Relaxed structures: Gd2O3

In Gd2O3, one Gd atom in 12 was replaced by Mo, Ru or Bi. All runs used one cell of 30 atoms, in which the atoms and the lattice relaxed.

Mo substituting for Gd in Gd2O3 (P-3m1), 1 in 12, spin-polarized, relaxed in PBEsol:
{"group": "P31m", "cell": {"a": 6.356, "c": 11.725}, "sites": [["Gd", "1a", 0, 0, 0.3862], ["Gd", "2b", "1/3", "2/3", 0.3768], ["Gd", "2b", "1/3", "2/3", 0.8792], ["Gd", "3c", 0, 0.6621, 0.6255], ["Gd", "3c", 0, 0.671, 0.1242], ["Mo", "1a", 0, 0, 0.9043], ["O", "1a", 0, 0, 0.1768], ["O", "1a", 0, 0, 0.6038], ["O", "2b", "1/3", "2/3", 0.1751], ["O", "2b", "1/3", "2/3", 0.6905], ["O", "3c", 0, 0.3322, 0.9953], ["O", "3c", 0, 0.3773, 0.5005], ["O", "3c", 0, 0.6763, 0.322], ["O", "3c", 0, 0.7082, 0.8276]]}

Ru substituting for Gd in Gd2O3 (P-3m1), 1 in 12, spin-polarized, relaxed in PBEsol:
{"group": "P31m", "cell": {"a": 6.338, "c": 11.714}, "sites": [["Gd", "1a", 0, 0, 0.3861], ["Gd", "2b", "1/3", "2/3", 0.376], ["Gd", "2b", "1/3", "2/3", 0.8794], ["Gd", "3c", 0, 0.6632, 0.6261], ["Gd", "3c", 0, 0.6761, 0.1226], ["O", "1a", 0, 0, 0.1822], ["O", "1a", 0, 0, 0.6009], ["O", "2b", "1/3", "2/3", 0.1712], ["O", "2b", "1/3", "2/3", 0.6921], ["O", "3c", 0, 0.3201, 0.9944], ["O", "3c", 0, 0.3788, 0.5013], ["O", "3c", 0, 0.6748, 0.3214], ["O", "3c", 0, 0.7125, 0.8293], ["Ru", "1a", 0, 0, 0.908]]}

Bi substituting for Gd in Gd2O3 (P-3m1), 1 in 12, spin-polarized, relaxed in PBEsol:
{"group": "P31m", "cell": {"a": 6.429, "c": 11.722}, "sites": [["Bi", "1a", 0, 0, 0.8738], ["Gd", "1a", 0, 0, 0.3746], ["Gd", "2b", "1/3", "2/3", 0.3762], ["Gd", "2b", "1/3", "2/3", 0.8776], ["Gd", "3c", 0, 0.6638, 0.1247], ["Gd", "3c", 0, 0.6647, 0.6215], ["O", "1a", 0, 0, 0.1741], ["O", "1a", 0, 0, 0.6786], ["O", "2b", "1/3", "2/3", 0.1812], ["O", "2b", "1/3", "2/3", 0.6761], ["O", "3c", 0, 0.3315, 0.5005], ["O", "3c", 0, 0.3639, 0.0019], ["O", "3c", 0, 0.6671, 0.3241], ["O", "3c", 0, 0.6675, 0.8195]]}
